Relaxed structures: Co5GeSi4

Films of Co5GeSi4 were cut with (110) or (101) faces. Each has the bulk's composition, and bare surfaces. Indices refer to the conventional cell of the ordered crystal (P4/m). On the cubic axes of the simpler crystal in which Si and Ge aren't told apart, (110) is of the type {310} and (101) is of the type {521}. The in-plane lattice was held at the bulk's, and all atoms relaxed.

Co5GeSi4 (P4/m), relaxed in PBEsol:
{"group": "P4/m", "cell": {"a": 6.402, "c": 2.634}, "sites": [["Co", "1a", 0, 0, 0], ["Co", "4j", 0.1738, 0.611, 0], ["Ge", "1d", 0.5, 0.5, 0.5], ["Si", "4k", 0.111, 0.2982, 0.5]]}

Co5GeSi4 (P4/m), relaxed in r2SCAN+rVV10:
{"group": "P4/m", "cell": {"a": 6.395, "c": 2.612}, "sites": [["Co", "1a", 0, 0, 0], ["Co", "4j", 0.1745, 0.6103, 0], ["Ge", "1d", 0.5, 0.5, 0.5], ["Si", "4k", 0.1105, 0.2979, 0.5]]}

The (110) surface of Co5GeSi4 (P4/m), 13.6 Å film, relaxed in r2SCAN:
30
Lattice="2.6152 0 0 0 9.0716 0 0 0 26.0137" pbc="T T F"
Si 1.308 4.451 6.404
Si 1.308 2.161 6.575
Co 0 5.869 7.562
Co 0 0.806 7.848
Ge 1.308 7.845 7.948
Co 0 3.436 8.246
Si 1.308 1.994 9.369
Si 1.308 4.962 9.47
Co 0 6.833 9.848
Co 0 0.415 10.442
Co 0 3.444 10.846
Si 1.308 7.843 11.382
Si 1.308 1.664 11.839
Co 0 6.438 12.617
Co 0 0 13.007
Ge 1.308 4.536 13.007
Co 0 2.634 13.397
Si 1.308 7.408 14.175
Si 1.308 1.228 14.631
Co 0 5.628 15.167
Co 0 8.656 15.572
Co 0 2.239 16.165
Si 1.308 4.109 16.544
Si 1.308 7.078 16.645
Co 0 5.636 17.767
Ge 1.308 1.226 18.065
Co 0 8.266 18.166
Co 0 3.203 18.451
Si 1.308 6.911 19.439
Si 1.308 4.62 19.609

The (110) surface of Co5GeSi4 (P4/m), 13.6 Å film, relaxed in PBEsol:
30
Lattice="2.6329 0 0 0 9.0549 0 0 0 26.0137" pbc="T T F"
Si 1.316 4.547 6.47
Si 1.316 2.253 6.637
Co 0 5.965 7.599
Co 0 0.912 7.904
Ge 1.316 7.948 7.993
Co 0 3.535 8.327
Si 1.316 2.098 9.437
Si 1.316 5.061 9.518
Co 0 6.922 9.856
Co 0 0.483 10.46
Co 0 3.652 10.974
Si 1.316 7.888 11.393
Si 1.316 1.725 11.869
Co 0 6.419 12.559
Co 0 0 13.007
Ge 1.316 4.527 13.007
Co 0 2.636 13.455
Si 1.316 7.329 14.144
Si 1.316 1.166 14.621
Co 0 5.402 15.04
Co 0 8.572 15.553
Co 0 2.133 16.158
Si 1.316 3.994 16.496
Si 1.316 6.957 16.576
Co 0 5.52 17.686
Ge 1.316 1.107 18.021
Co 0 8.142 18.11
Co 0 3.09 18.415
Si 1.316 6.801 19.376
Si 1.316 4.508 19.544

The (110) surface of Co5GeSi4 (P4/m), 13.6 Å film, relaxed in r2SCAN+rVV10:
30
Lattice="2.6115 0 0 0 9.044 0 0 0 26.0137" pbc="T T F"
Si 1.306 4.48 6.428
Si 1.306 2.192 6.608
Co 0 5.899 7.576
Co 0 0.854 7.89
Ge 1.306 7.873 7.976
Co 0 3.472 8.285
Si 1.306 2.047 9.417
Si 1.306 4.998 9.48
Co 0 6.853 9.856
Co 0 0.438 10.452
Co 0 3.557 10.916
Si 1.306 7.845 11.392
Si 1.306 1.691 11.849
Co 0 6.415 12.593
Co 0 0 13.007
Ge 1.306 4.522 13.007
Co 0 2.629 13.42
Si 1.306 7.352 14.165
Si 1.306 1.199 14.622
Co 0 5.487 15.098
Co 0 8.606 15.561
Co 0 2.191 16.157
Si 1.306 4.046 16.534
Si 1.306 6.997 16.597
Co 0 5.572 17.729
Ge 1.306 1.171 18.038
Co 0 8.19 18.124
Co 0 3.145 18.438
Si 1.306 6.852 19.406
Si 1.306 4.564 19.586

The (101) surface of Co5GeSi4 (P4/m), 9.7 Å film, relaxed in r2SCAN:
40
Lattice="6.4146 0 0 0 6.9272 0 0 0 22.1982" pbc="T T F"
Si 4.397 0.116 6.525
Ge 3.627 2.456 6.511
Co 1.509 3.471 6.765
Si 0.683 1.401 7.035
Co 3.901 4.882 7.158
Co 6.315 6.165 7.51
Si 5.812 3.73 7.705
Co 2.51 0.245 8.027
Si 1.904 4.942 8.336
Co 5.083 1.454 8.457
Co 1.056 2.588 9.047
Si 4.496 6.101 8.955
Si 0.635 0.295 9.392
Co 4.033 3.857 9.484
Ge 3.154 1.589 9.842
Co 0.051 4.924 9.863
Co 2.51 5.941 10.325
Si 5.71 2.659 10.419
Co 5.272 0.291 10.823
Si 1.943 3.789 10.812
Co 1.142 1.626 11.375
Si 4.472 5.056 11.386
Si 0.704 6.185 11.779
Co 3.905 2.903 11.873
Co 6.363 3.92 12.335
Ge 3.26 0.328 12.356
Co 2.382 4.987 12.715
Si 5.78 1.622 12.807
Si 1.919 2.744 13.243
Co 5.358 6.256 13.152
Co 1.332 0.463 13.741
Si 4.51 3.903 13.862
Co 3.904 1.672 14.171
Si 0.603 5.115 14.493
Co 0.099 2.68 14.689
Co 2.514 3.962 15.04
Si 5.731 0.516 15.163
Co 4.906 5.374 15.433
Si 2.017 1.801 15.673
Ge 2.787 6.389 15.688

The (101) surface of Co5GeSi4 (P4/m), 9.7 Å film, relaxed in PBEsol:
40
Lattice="6.4028 0 0 0 6.923 0 0 0 22.1982" pbc="T T F"
Si 4.387 0.124 6.52
Ge 3.586 2.474 6.57
Co 1.488 3.507 6.754
Si 0.689 1.418 7.013
Co 3.885 4.89 7.15
Co 6.31 6.176 7.497
Si 5.799 3.753 7.702
Co 2.501 0.253 8.012
Si 1.908 4.954 8.341
Co 5.066 1.477 8.45
Si 4.494 6.112 8.943
Co 1.048 2.602 9.038
Si 0.612 0.316 9.383
Co 4.029 3.875 9.482
Ge 3.139 1.609 9.811
Co 0.062 4.95 9.867
Co 2.518 5.981 10.342
Si 5.707 2.664 10.414
Co 5.227 0.31 10.836
Si 1.941 3.803 10.8
Co 1.175 1.606 11.362
Si 4.462 5.035 11.399
Si 0.695 6.175 11.784
Co 3.885 2.858 11.856
Co 6.341 3.889 12.331
Ge 3.263 0.307 12.387
Co 2.374 4.964 12.716
Si 5.79 1.6 12.816
Co 5.354 6.237 13.16
Si 1.909 2.727 13.255
Co 1.337 0.439 13.748
Si 4.495 3.885 13.857
Co 3.902 1.663 14.186
Si 0.604 5.086 14.496
Co 0.093 2.663 14.701
Co 2.518 3.949 15.048
Si 5.714 0.498 15.185
Co 4.914 5.332 15.444
Ge 2.816 6.365 15.629
Si 2.016 1.792 15.678

The (101) surface of Co5GeSi4 (P4/m), 9.7 Å film, relaxed in r2SCAN+rVV10:
40
Lattice="6.3951 0 0 0 6.9077 0 0 0 22.1982" pbc="T T F"
Si 4.391 0.116 6.523
Ge 3.615 2.449 6.519
Co 1.505 3.47 6.765
Si 0.684 1.398 7.029
Co 3.889 4.868 7.159
Co 6.304 6.143 7.514
Si 5.795 3.716 7.709
Co 2.506 0.247 8.029
Si 1.903 4.926 8.346
Co 5.068 1.452 8.461
Co 1.061 2.586 9.046
Si 4.483 6.083 8.954
Si 0.632 0.298 9.394
Co 4.008 3.843 9.483
Ge 3.146 1.578 9.846
Co 0.046 4.911 9.866
Co 2.505 5.936 10.331
Si 5.696 2.654 10.417
Co 5.251 0.294 10.825
Si 1.935 3.783 10.816
Co 1.144 1.618 11.373
Si 4.46 5.037 11.382
Si 0.699 6.166 11.781
Co 3.89 2.884 11.868
Co 6.349 3.908 12.332
Ge 3.249 0.334 12.352
Co 2.387 4.976 12.715
Si 5.763 1.614 12.804
Si 1.912 2.737 13.244
Co 5.334 6.234 13.153
Co 1.328 0.459 13.737
Si 4.492 3.893 13.853
Co 3.89 1.664 14.17
Si 0.6 5.103 14.489
Co 0.091 2.677 14.684
Co 2.506 3.952 15.04
Si 5.712 0.514 15.169
Co 4.89 5.35 15.434
Si 2.004 1.796 15.676
Ge 2.78 6.37 15.679
